Crystal record: HfMnPt (P-62c)

The starting structure is that of HfPtAl (P-62c), with Al replaced by Mn.

VASP relaxed the atoms and the lattice in PBE, with PBE PAW potentials (Mn_pv, Hf_pv, Pt), a 520 eV cutoff, Gaussian smearing of 0.1 eV and 4×4×4 k-points along the computed cell's own vectors. The spins are collinear and spin–orbit coupling is left out, so no moment has an orbital part. An atom's moment is the part within a sphere round it, so the atoms' moments needn't add up to the cell's. In a test, such moments on V to Ni lay typically 0.2 to 0.4 μB from measured ordered moments. In a test, a search of spin orders like the one below ended with antiparallel spins for three in four known antiferromagnets, and with parallel ones for seven in eight ferromagnets.

Computing times, on virtual CPUs of a shared Intel Xeon server
Method | k-points | Work | Runs | Total CPU time
PBE (VASP) | 4×4×4 | 1 cell of 18 atoms, relaxed | 10 | 3.4 h
A total includes any relaxation, mostly from another method's geometry, and further runs for band edges, spin states, other properties or references, whose cells and meshes can differ.

The PBE formation energy is against the pure elements, each relaxed by the same method, and has no fitted corrections. In a test on known compounds, such values lay typically 0.05 eV per atom from measured enthalpies, and over 0.18 in one case of ten. It doesn't show whether the crystal is stable against other compounds.

The crystal is hexagonal (P-62c). Its 18-atom cell in POSCAR format:
HfMnPt
1.0
7.1358 0 0
-3.5679 6.1798 0
0 0 7.0863
Mn Hf Pt
6 6 6
Direct
0 0.2579 0
0.2579 0 0.5
0.2579 0 0
0 0.2579 0.5
0.7421 0.7421 0
0.7421 0.7421 0.5
0.4127 0.3884 0.25
0.3884 0.4127 0.75
0.6116 0.0243 0.25
0.0243 0.6116 0.75
0.5873 0.9757 0.75
0.9757 0.5873 0.25
0.3333 0.6667 0.4722
0.6667 0.3333 0.5278
0 0 0.25
0.6667 0.3333 0.9722
0.3333 0.6667 0.0278
0 0 0.75

Spin moments in μB, in the same order of atoms:
PBE: 3.31 −3.31 3.31 −3.31 3.31 −3.31 0.00 0.00 0.00 0.00 0.00 0.00 −0.06 −0.06 0.00 0.06 0.06 0.00

Net spin moment of the 18-atom cell: PBE gives 0.00 μB
Formation energy: PBE gives −0.554 eV/atom
Volume: PBE gives 17.36 Å³ per atom

In PBE the state given has antiparallel spins that cancel, and no gap or one of under 0.1 eV. Its spins started with sizes of 4 μB on Mn. The crystal was first relaxed from a start with parallel spins, and two other patterns of signs were then tried at that geometry. The lower lay 61 meV per atom of Mn below the first state, so it was relaxed in its turn and is the one given. The first had parallel spins, with a net moment of 18.96 μB for this cell. An order that wasn't tried may lie lower. The relaxation kept the symmetry of the atoms and their starting spins. Any distortions of under 0.02 Å were then averaged out.